Computed properties of In4AlSb5 (R3m)

The starting structure is that of InSb (F-43m), with 1/5 of the In replaced by Al in one ordered arrangement.

How was it computed?
Structure relaxed by PBEsol in the program VASP. Relaxed separately: the machine-learned potential PET-OMat-S.

Computing times, on virtual CPUs of a shared server
Method | k-points | One run
PBEsol (VASP) | 7×7×7 | 4.4 min on 2 CPUs
PET-OMat-S | n/a | under 1 s on 1 CPU
One run is the wall time to compute the 10-atom cell from scratch, at fixed geometry with those k-points, plus any analysis of its bands, orbitals and charges, which differs between methods.

Where are the atoms?
The crystal is trigonal, R3m (No. 160, hexagonal axes), with a = 4.562 Å, c = 55.835 Å. Its sites are Al 3a (0, 0, 0.7998); In 3a (0, 0, 0.0006), 3a (0, 0, 0.4018), 3a (0, 0, 0.1984), 3a (0, 0, 0.5995); Sb 3a (0, 0, 0.0511), 3a (0, 0, 0.4525), 3a (0, 0, 0.8477), 3a (0, 0, 0.2488), 3a (0, 0, 0.6499). Al has 4 Sb at 2.67 to 2.75 Å; In has 4 Sb at 2.81 to 2.83 Å.

What is known of its stability?
At 0 K, PBEsol finds no imaginary vibration at the zone centre.

What does the calculation predict?
Property | Method and value
Formation energy (eV/atom) | PBEsol gives −0.072, PET-OMat-S gives −0.108
Volume per atom (Å³) | PBEsol gives 33.54, PET-OMat-S gives 35.22
Bulk modulus (GPa) | PBEsol gives 45, PET-OMat-S gives 41
Shear modulus (GPa) | PBEsol gives 21, PET-OMat-S gives 18
Highest TO phonon at Γ (cm⁻¹) | PBEsol gives 306, PET-OMat-S gives 293

It has no band gap in PBEsol.